Relaxed structures: MgSc3Ru2

In MgSc3Ru2, every Ru atom was replaced by Cu or Ir. Each began in the structure of MgSc3Ru2, and the atoms and the lattice relaxed within its symmetry.

MgSc3Ru2 (P4/mmm), relaxed in AM05 (VASP):
{"group": "P4/mmm", "cell": {"a": 3.204, "c": 10.786}, "sites": [["Mg", "1d", 0.5, 0.5, 0.5], ["Ru", "2h", 0.5, 0.5, 0.1512], ["Sc", "1a", 0, 0, 0], ["Sc", "2g", 0, 0, 0.2847]]}

MgSc3Ru2 (P4/mmm), relaxed in SCAN (VASP):
{"group": "P4/mmm", "cell": {"a": 3.227, "c": 10.844}, "sites": [["Mg", "1d", 0.5, 0.5, 0.5], ["Ru", "2h", 0.5, 0.5, 0.1515], ["Sc", "1a", 0, 0, 0], ["Sc", "2g", 0, 0, 0.2835]]}

MgSc3Ru2 (P4/mmm), relaxed in OFR2 (VASP):
{"group": "P4/mmm", "cell": {"a": 3.222, "c": 10.743}, "sites": [["Mg", "1d", 0.5, 0.5, 0.5], ["Ru", "2h", 0.5, 0.5, 0.1525], ["Sc", "1a", 0, 0, 0], ["Sc", "2g", 0, 0, 0.2866]]}

MgSc3Ru2 (P4/mmm), relaxed in HISS+SOC (our DFT code):
{"group": "P4/mmm", "cell": {"a": 3.239, "c": 10.81}, "sites": [["Mg", "1d", 0.5, 0.5, 0.5], ["Ru", "2h", 0.5, 0.5, 0.1513], ["Sc", "1a", 0, 0, 0], ["Sc", "2g", 0, 0, 0.2824]]}

MgSc3Ru2 (P4/mmm), relaxed in vdW-DF-cx (SIESTA):
{"group": "P4/mmm", "cell": {"a": 3.216, "c": 10.767}, "sites": [["Mg", "1d", 0.5, 0.5, 0.5], ["Ru", "2h", 0.5, 0.5, 0.1518], ["Sc", "1a", 0, 0, 0], ["Sc", "2g", 0, 0, 0.2856]]}

MgSc3Cu2 (P4/mmm), relaxed in PBEsol (our DFT code):
{"group": "P4/mmm", "cell": {"a": 3.206, "c": 10.912}, "sites": [["Cu", "2h", 0.5, 0.5, 0.1511], ["Mg", "1d", 0.5, 0.5, 0.5], ["Sc", "1a", 0, 0, 0], ["Sc", "2g", 0, 0, 0.2918]]}

MgSc3Cu2 (P4/mmm), relaxed in AM05 (VASP):
{"group": "P4/mmm", "cell": {"a": 3.216, "c": 10.917}, "sites": [["Cu", "2h", 0.5, 0.5, 0.1508], ["Mg", "1d", 0.5, 0.5, 0.5], ["Sc", "1a", 0, 0, 0], ["Sc", "2g", 0, 0, 0.2925]]}

MgSc3Cu2 (P4/mmm), relaxed in SCAN (VASP):
{"group": "P4/mmm", "cell": {"a": 3.217, "c": 11.008}, "sites": [["Cu", "2h", 0.5, 0.5, 0.1505], ["Mg", "1d", 0.5, 0.5, 0.5], ["Sc", "1a", 0, 0, 0], ["Sc", "2g", 0, 0, 0.29]]}

MgSc3Cu2 (P4/mmm), relaxed in OFR2 (VASP):
{"group": "P4/mmm", "cell": {"a": 3.217, "c": 10.91}, "sites": [["Cu", "2h", 0.5, 0.5, 0.1515], ["Mg", "1d", 0.5, 0.5, 0.5], ["Sc", "1a", 0, 0, 0], ["Sc", "2g", 0, 0, 0.293]]}

MgSc3Cu2 (P4/mmm), relaxed in HSE06 (our DFT code):
{"group": "P4/mmm", "cell": {"a": 3.28, "c": 10.882}, "sites": [["Cu", "2h", 0.5, 0.5, 0.1538], ["Mg", "1d", 0.5, 0.5, 0.5], ["Sc", "1a", 0, 0, 0], ["Sc", "2g", 0, 0, 0.2933]]}

MgSc3Cu2 (P4/mmm), relaxed in HISS+SOC (our DFT code):
{"group": "P4/mmm", "cell": {"a": 3.281, "c": 10.895}, "sites": [["Cu", "2h", 0.5, 0.5, 0.1536], ["Mg", "1d", 0.5, 0.5, 0.5], ["Sc", "1a", 0, 0, 0], ["Sc", "2g", 0, 0, 0.2924]]}

MgSc3Ir2 (P4/mmm), relaxed in PBEsol (our DFT code):
{"group": "P4/mmm", "cell": {"a": 3.105, "c": 11.794}, "sites": [["Ir", "2h", 0.5, 0.5, 0.145], ["Mg", "1d", 0.5, 0.5, 0.5], ["Sc", "1a", 0, 0, 0], ["Sc", "2g", 0, 0, 0.2815]]}

MgSc3Ir2 (P4/mmm), relaxed in AM05 (VASP):
{"group": "P4/mmm", "cell": {"a": 3.104, "c": 11.807}, "sites": [["Ir", "2h", 0.5, 0.5, 0.1446], ["Mg", "1d", 0.5, 0.5, 0.5], ["Sc", "1a", 0, 0, 0], ["Sc", "2g", 0, 0, 0.2813]]}

MgSc3Ir2 (P4/mmm), relaxed in SCAN (VASP):
{"group": "P4/mmm", "cell": {"a": 3.108, "c": 11.869}, "sites": [["Ir", "2h", 0.5, 0.5, 0.1448], ["Mg", "1d", 0.5, 0.5, 0.5], ["Sc", "1a", 0, 0, 0], ["Sc", "2g", 0, 0, 0.2803]]}

MgSc3Ir2 (P4/mmm), relaxed in OFR2 (VASP):
{"group": "P4/mmm", "cell": {"a": 3.119, "c": 11.747}, "sites": [["Ir", "2h", 0.5, 0.5, 0.1458], ["Mg", "1d", 0.5, 0.5, 0.5], ["Sc", "1a", 0, 0, 0], ["Sc", "2g", 0, 0, 0.2829]]}

MgSc3Ir2 (P4/mmm), relaxed in HSE06 (our DFT code):
{"group": "P4/mmm", "cell": {"a": 3.116, "c": 12.041}, "sites": [["Ir", "2h", 0.5, 0.5, 0.1429], ["Mg", "1d", 0.5, 0.5, 0.5], ["Sc", "1a", 0, 0, 0], ["Sc", "2g", 0, 0, 0.2774]]}

MgSc3Ir2 (P4/mmm), relaxed in HISS+SOC (our DFT code):
{"group": "P4/mmm", "cell": {"a": 3.11, "c": 12.069}, "sites": [["Ir", "2h", 0.5, 0.5, 0.1417], ["Mg", "1d", 0.5, 0.5, 0.5], ["Sc", "1a", 0, 0, 0], ["Sc", "2g", 0, 0, 0.2761]]}

MgSc3Ir2 (P4/mmm), relaxed in vdW-DF-cx (SIESTA):
{"group": "P4/mmm", "cell": {"a": 3.114, "c": 11.74}, "sites": [["Ir", "2h", 0.5, 0.5, 0.1437], ["Mg", "1d", 0.5, 0.5, 0.5], ["Sc", "1a", 0, 0, 0], ["Sc", "2g", 0, 0, 0.2818]]}

MgSc3Cu2 (P4/mmm), held on the lattice of MgSc3Ru2, relaxed in r2SCAN (our DFT code):
{"group": "P4/mmm", "cell": {"a": 3.236, "c": 10.832}, "sites": [["Cu", "2h", 0.5, 0.5, 0.1529], ["Mg", "1d", 0.5, 0.5, 0.5], ["Sc", "1a", 0, 0, 0], ["Sc", "2g", 0, 0, 0.2936]]}

MgSc3Cu2 (P4/mmm), held on the lattice of MgSc3Ru2, relaxed in PBEsol (our DFT code):
{"group": "P4/mmm", "cell": {"a": 3.204, "c": 10.774}, "sites": [["Cu", "2h", 0.5, 0.5, 0.1522], ["Mg", "1d", 0.5, 0.5, 0.5], ["Sc", "1a", 0, 0, 0], ["Sc", "2g", 0, 0, 0.2934]]}

MgSc3Cu2 (P4/mmm), held on the lattice of MgSc3Ru2, relaxed in AM05 (VASP):
{"group": "P4/mmm", "cell": {"a": 3.204, "c": 10.787}, "sites": [["Cu", "2h", 0.5, 0.5, 0.1518], ["Mg", "1d", 0.5, 0.5, 0.5], ["Sc", "1a", 0, 0, 0], ["Sc", "2g", 0, 0, 0.2941]]}

MgSc3Cu2 (P4/mmm), held on the lattice of MgSc3Ru2, relaxed in SCAN (VASP):
{"group": "P4/mmm", "cell": {"a": 3.227, "c": 10.845}, "sites": [["Cu", "2h", 0.5, 0.5, 0.156], ["Mg", "1d", 0.5, 0.5, 0.5], ["Sc", "1a", 0, 0, 0], ["Sc", "2g", 0, 0, 0.2946]]}

MgSc3Cu2 (P4/mmm), held on the lattice of MgSc3Ru2, relaxed in OFR2 (VASP):
{"group": "P4/mmm", "cell": {"a": 3.222, "c": 10.742}, "sites": [["Cu", "2h", 0.5, 0.5, 0.153], ["Mg", "1d", 0.5, 0.5, 0.5], ["Sc", "1a", 0, 0, 0], ["Sc", "2g", 0, 0, 0.2949]]}

MgSc3Cu2 (P4/mmm), held on the lattice of MgSc3Ru2, relaxed in HSE06 (our DFT code):
{"group": "P4/mmm", "cell": {"a": 3.235, "c": 10.844}, "sites": [["Cu", "2h", 0.5, 0.5, 0.1538], ["Mg", "1d", 0.5, 0.5, 0.5], ["Sc", "1a", 0, 0, 0], ["Sc", "2g", 0, 0, 0.2946]]}

MgSc3Cu2 (P4/mmm), held on the lattice of MgSc3Ru2, relaxed in HISS+SOC (our DFT code):
{"group": "P4/mmm", "cell": {"a": 3.239, "c": 10.81}, "sites": [["Cu", "2h", 0.5, 0.5, 0.154], ["Mg", "1d", 0.5, 0.5, 0.5], ["Sc", "1a", 0, 0, 0], ["Sc", "2g", 0, 0, 0.2942]]}
